Relaxed structures: PtBi

The crystal structure of PtBi was changed from P63/mmc to CsCl type or CuPt type. The composition was held, and the atoms and the lattice relaxed within each structure's symmetry.

PtBi (Pm-3m), unstable to distortion according to a learned potential, relaxed in PBEsol (VASP):
{"group": "Pm-3m", "cell": {"a": 3.468}, "sites": [["Bi", "1a", 0, 0, 0], ["Pt", "1b", 0.5, 0.5, 0.5]]}
